Relaxed structures: HgZn3STe3

In HgZn3STe3, every Hg atom was replaced by Be or Pb. Each began in the structure of HgZn3STe3, and the atoms and the lattice relaxed within its symmetry.

HgZn3STe3 (R3m), relaxed in optB88-vdW (VASP):
{"group": "R3m", "cell": {"a": 4.312, "c": 42.639}, "sites": [["Hg", "3a", 0, 0, 0.0044], ["S", "3a", 0, 0, 0.8137], ["Te", "3a", 0, 0, 0.0701], ["Te", "3a", 0, 0, 0.307], ["Te", "3a", 0, 0, 0.5568], ["Zn", "3a", 0, 0, 0.2449], ["Zn", "3a", 0, 0, 0.4944], ["Zn", "3a", 0, 0, 0.7586]]}

HgZn3STe3 (R3m), relaxed in r2SCAN+SOC (our DFT code):
{"group": "R3m", "cell": {"a": 4.275, "c": 42.137}, "sites": [["Hg", "3a", 0, 0, 0.9959], ["S", "3a", 0, 0, 0.1864], ["Te", "3a", 0, 0, 0.443], ["Te", "3a", 0, 0, 0.6925], ["Te", "3a", 0, 0, 0.9302], ["Zn", "3a", 0, 0, 0.2417], ["Zn", "3a", 0, 0, 0.5056], ["Zn", "3a", 0, 0, 0.7548]]}

BeZn3STe3 (R3m), relaxed in r2SCAN (our DFT code):
{"group": "R3m", "cell": {"a": 4.123, "c": 40.384}, "sites": [["Be", "3a", 0, 0, 0.9982], ["S", "3a", 0, 0, 0.1885], ["Te", "3a", 0, 0, 0.4406], ["Te", "3a", 0, 0, 0.6839], ["Te", "3a", 0, 0, 0.9378], ["Zn", "3a", 0, 0, 0.246], ["Zn", "3a", 0, 0, 0.506], ["Zn", "3a", 0, 0, 0.749]]}

BeZn3STe3 (R3m), relaxed in PBEsol (our DFT code):
{"group": "R3m", "cell": {"a": 4.09, "c": 40.082}, "sites": [["Be", "3a", 0, 0, 0.0016], ["S", "3a", 0, 0, 0.8116], ["Te", "3a", 0, 0, 0.062], ["Te", "3a", 0, 0, 0.3163], ["Te", "3a", 0, 0, 0.5594], ["Zn", "3a", 0, 0, 0.2512], ["Zn", "3a", 0, 0, 0.4939], ["Zn", "3a", 0, 0, 0.754]]}

BeZn3STe3 (R3m), relaxed in optB88-vdW (VASP):
{"group": "R3m", "cell": {"a": 4.151, "c": 40.68}, "sites": [["Be", "3a", 0, 0, 0.9983], ["S", "3a", 0, 0, 0.1886], ["Te", "3a", 0, 0, 0.4405], ["Te", "3a", 0, 0, 0.6836], ["Te", "3a", 0, 0, 0.9381], ["Zn", "3a", 0, 0, 0.2462], ["Zn", "3a", 0, 0, 0.5059], ["Zn", "3a", 0, 0, 0.7487]]}

BeZn3STe3 (R3m), relaxed in r2SCAN+SOC (our DFT code):
{"group": "R3m", "cell": {"a": 4.123, "c": 40.391}, "sites": [["Be", "3a", 0, 0, 0.0018], ["S", "3a", 0, 0, 0.8115], ["Te", "3a", 0, 0, 0.0622], ["Te", "3a", 0, 0, 0.3161], ["Te", "3a", 0, 0, 0.5594], ["Zn", "3a", 0, 0, 0.251], ["Zn", "3a", 0, 0, 0.494], ["Zn", "3a", 0, 0, 0.754]]}

BeZn3STe3 (R3m), relaxed in HISS (our DFT code):
{"group": "R3m", "cell": {"a": 4.111, "c": 40.362}, "sites": [["Be", "3a", 0, 0, 0.0018], ["S", "3a", 0, 0, 0.8114], ["Te", "3a", 0, 0, 0.062], ["Te", "3a", 0, 0, 0.3163], ["Te", "3a", 0, 0, 0.5595], ["Zn", "3a", 0, 0, 0.2512], ["Zn", "3a", 0, 0, 0.4941], ["Zn", "3a", 0, 0, 0.7538]]}

PbZn3STe3 (R3m), unstable to distortion according to a learned potential, relaxed in PBEsol (our DFT code):
{"group": "R3m", "cell": {"a": 4.19, "c": 45.564}, "sites": [["Pb", "3a", 0, 0, 0.9963], ["S", "3a", 0, 0, 0.183], ["Te", "3a", 0, 0, 0.4463], ["Te", "3a", 0, 0, 0.7019], ["Te", "3a", 0, 0, 0.9224], ["Zn", "3a", 0, 0, 0.2347], ["Zn", "3a", 0, 0, 0.5052], ["Zn", "3a", 0, 0, 0.7603]]}

PbZn3STe3 (R3m), unstable to distortion according to a learned potential, relaxed in optB88-vdW (VASP):
{"group": "R3m", "cell": {"a": 4.259, "c": 46.215}, "sites": [["Pb", "3a", 0, 0, 0.996], ["S", "3a", 0, 0, 0.1832], ["Te", "3a", 0, 0, 0.4461], ["Te", "3a", 0, 0, 0.7016], ["Te", "3a", 0, 0, 0.9227], ["Zn", "3a", 0, 0, 0.2351], ["Zn", "3a", 0, 0, 0.5051], ["Zn", "3a", 0, 0, 0.7602]]}

PbZn3STe3 (R3m), unstable to distortion according to a learned potential, relaxed in r2SCAN+SOC (our DFT code):
{"group": "R3m", "cell": {"a": 4.222, "c": 46.125}, "sites": [["Pb", "3a", 0, 0, 0.9969], ["S", "3a", 0, 0, 0.1828], ["Te", "3a", 0, 0, 0.4463], ["Te", "3a", 0, 0, 0.7021], ["Te", "3a", 0, 0, 0.9218], ["Zn", "3a", 0, 0, 0.2345], ["Zn", "3a", 0, 0, 0.5051], ["Zn", "3a", 0, 0, 0.7605]]}

PbZn3STe3 (R3m), unstable to distortion according to a learned potential, relaxed in HISS (our DFT code):
{"group": "R3m", "cell": {"a": 4.219, "c": 45.99}, "sites": [["Pb", "3a", 0, 0, 0.003], ["S", "3a", 0, 0, 0.8171], ["Te", "3a", 0, 0, 0.0781], ["Te", "3a", 0, 0, 0.2983], ["Te", "3a", 0, 0, 0.5539], ["Zn", "3a", 0, 0, 0.2395], ["Zn", "3a", 0, 0, 0.4949], ["Zn", "3a", 0, 0, 0.7652]]}

PbZn3STe3 (R3m), unstable to distortion according to a learned potential, relaxed in LDA (CP2K):
{"group": "R3m", "cell": {"a": 4.131, "c": 45.541}, "sites": [["Pb", "3a", 0, 0, 0.9969], ["S", "3a", 0, 0, 0.1829], ["Te", "3a", 0, 0, 0.4465], ["Te", "3a", 0, 0, 0.702], ["Te", "3a", 0, 0, 0.9225], ["Zn", "3a", 0, 0, 0.2341], ["Zn", "3a", 0, 0, 0.5049], ["Zn", "3a", 0, 0, 0.76]]}

PbZn3STe3 (R3m), held on the lattice of HgZn3STe3, relaxed in r2SCAN (our DFT code):
{"group": "R3m", "cell": {"a": 4.278, "c": 42.177}, "sites": [["Pb", "3a", 0, 0, 0.0043], ["S", "3a", 0, 0, 0.8186], ["Te", "3a", 0, 0, 0.0792], ["Te", "3a", 0, 0, 0.2985], ["Te", "3a", 0, 0, 0.5545], ["Zn", "3a", 0, 0, 0.2374], ["Zn", "3a", 0, 0, 0.4932], ["Zn", "3a", 0, 0, 0.7642]]}

PbZn3STe3 (R3m), held on the lattice of HgZn3STe3, relaxed in PBEsol (our DFT code):
{"group": "R3m", "cell": {"a": 4.243, "c": 41.866}, "sites": [["Pb", "3a", 0, 0, 0.9955], ["S", "3a", 0, 0, 0.181], ["Te", "3a", 0, 0, 0.4456], ["Te", "3a", 0, 0, 0.7015], ["Te", "3a", 0, 0, 0.9209], ["Zn", "3a", 0, 0, 0.2356], ["Zn", "3a", 0, 0, 0.5072], ["Zn", "3a", 0, 0, 0.7626]]}

PbZn3STe3 (R3m), held on the lattice of HgZn3STe3, relaxed in optB88-vdW (VASP):
{"group": "R3m", "cell": {"a": 4.312, "c": 42.633}, "sites": [["Pb", "3a", 0, 0, 0.0046], ["S", "3a", 0, 0, 0.8185], ["Te", "3a", 0, 0, 0.0787], ["Te", "3a", 0, 0, 0.2987], ["Te", "3a", 0, 0, 0.5545], ["Zn", "3a", 0, 0, 0.2377], ["Zn", "3a", 0, 0, 0.4932], ["Zn", "3a", 0, 0, 0.7641]]}

PbZn3STe3 (R3m), held on the lattice of HgZn3STe3, relaxed in r2SCAN+SOC (our DFT code):
{"group": "R3m", "cell": {"a": 4.275, "c": 42.136}, "sites": [["Pb", "3a", 0, 0, 0.9957], ["S", "3a", 0, 0, 0.1813], ["Te", "3a", 0, 0, 0.4454], ["Te", "3a", 0, 0, 0.7014], ["Te", "3a", 0, 0, 0.9208], ["Zn", "3a", 0, 0, 0.2358], ["Zn", "3a", 0, 0, 0.5069], ["Zn", "3a", 0, 0, 0.7626]]}

PbZn3STe3 (R3m), held on the lattice of HgZn3STe3, relaxed in HISS (our DFT code):
{"group": "R3m", "cell": {"a": 4.269, "c": 42.015}, "sites": [["Pb", "3a", 0, 0, 0.996], ["S", "3a", 0, 0, 0.1815], ["Te", "3a", 0, 0, 0.4452], ["Te", "3a", 0, 0, 0.7012], ["Te", "3a", 0, 0, 0.9209], ["Zn", "3a", 0, 0, 0.236], ["Zn", "3a", 0, 0, 0.5066], ["Zn", "3a", 0, 0, 0.7625]]}
